Relaxed structures: SiO2

In SiO2, one O atom in 16 (site 3 of 5) was replaced by N or P. All runs used one cell of 24 atoms, in which the atoms and the lattice relaxed.

N substituting for O (site 3 of 5) in SiO2 (C2/c), 1 in 16, spin-polarized, relaxed in r2SCAN (VASP):
{"group": "P-1", "cell": {"a": 7.17, "b": 7.171, "c": 7.174, "alpha": 104.21, "beta": 119.37, "gamma": 104.3}, "sites": [["N", "1g", 0, 0.5, 0.5], ["O", "1h", 0.5, 0.5, 0.5], ["O", "2i", 0.1007, 0.7156, 0.9282], ["O", "2i", 0.129, 0.2647, 0.8788], ["O", "2i", 0.1752, 0.9256, 0.695], ["O", "2i", 0.2514, 0.0783, 0.2786], ["O", "2i", 0.2972, 0.7463, 0.3616], ["O", "2i", 0.3843, 0.2947, 0.7113], ["O", "2i", 0.4582, 0.7551, 0.8962], ["Si", "2i", 0.1297, 0.8195, 0.1726], ["Si", "2i", 0.1851, 0.7236, 0.7573], ["Si", "2i", 0.3072, 0.1835, 0.8473], ["Si", "2i", 0.4598, 0.284, 0.5321]]}

N substituting for O (site 3 of 5) in SiO2 (C2/c), 1 in 16, spin-polarized, relaxed in PBE (VASP):
{"group": "P-1", "cell": {"a": 7.232, "b": 7.243, "c": 7.35, "alpha": 104.31, "beta": 119.33, "gamma": 104.44}, "sites": [["N", "1g", 0, 0.5, 0.5], ["O", "1h", 0.5, 0.5, 0.5], ["O", "2i", 0.0904, 0.7165, 0.9235], ["O", "2i", 0.1236, 0.2557, 0.8709], ["O", "2i", 0.1878, 0.9228, 0.704], ["O", "2i", 0.2625, 0.0796, 0.2787], ["O", "2i", 0.2945, 0.7398, 0.3482], ["O", "2i", 0.3653, 0.2854, 0.6935], ["O", "2i", 0.4513, 0.7375, 0.9038], ["Si", "2i", 0.1314, 0.821, 0.1707], ["Si", "2i", 0.183, 0.7173, 0.7605], ["Si", "2i", 0.306, 0.1813, 0.8415], ["Si", "2i", 0.4598, 0.2842, 0.5326]]}

P substituting for O (site 3 of 5) in SiO2 (C2/c), 1 in 16, spin-polarized, relaxed in r2SCAN (VASP):
24
Lattice="3.4287 -6.3025 0.0145 4.0531 6.664 -0.3089 -3.9245 -0.3332 6.478" pbc="T T T"
O 3.225 -1.475 -0.086
Si 5.609 1.256 -0.024
O 2.031 3.304 -0.041
O 4.083 1.747 0.162
Si 4.781 -1.594 0.35
O 0.831 -1.611 0.924
O 2.349 -4.984 1.63
O 4.84 -1.41 1.961
Si 0.887 -1.757 2.538
O 1.18 2.002 2.811
Si -0.195 1.143 2.95
O 2.45 -1.923 2.989
O 3.4 0.49 3.046
Si 3.814 -1.069 3.156
O 0.251 -0.395 3.159
Si 2.612 1.807 3.56
P -0.058 -3.188 3.864
O -1.007 1.59 4.279
O 1.161 4.901 4.518
O 2.324 1.633 5.158
Si -1.258 1.601 5.889
Si -2.213 -1.286 6.212
O 1.696 -0.684 6.198
O -2.221 0.342 6.27

P substituting for O (site 3 of 5) in SiO2 (C2/c), 1 in 16, spin-polarized, relaxed in PBE (VASP):
24
Lattice="3.4848 -6.3936 -0.0055 4.1056 6.7518 -0.2979 -3.9877 -0.3167 6.5371" pbc="T T T"
Si 5.697 1.265 -0.032
O 2.064 3.356 -0.049
O 4.19 1.859 0.113
Si 4.818 -1.649 0.361
O 0.863 -1.561 0.947
O 2.402 -5.041 1.612
O 4.842 -1.529 1.991
Si 0.869 -1.756 2.573
O 1.208 1.966 2.832
O 3.496 0.513 3
Si -0.208 1.151 2.973
O 2.432 -1.885 3.088
Si 3.843 -1.072 3.19
O 0.156 -0.419 3.214
Si 2.666 1.804 3.569
P -0.059 -3.241 3.906
O -1.026 1.67 4.291
O 1.147 5.023 4.589
O 2.415 1.576 5.182
Si -1.248 1.676 5.919
Si -2.229 -1.259 6.266
O 1.66 -0.679 6.314
O -2.171 0.378 6.321
O -0.728 -1.87 6.416
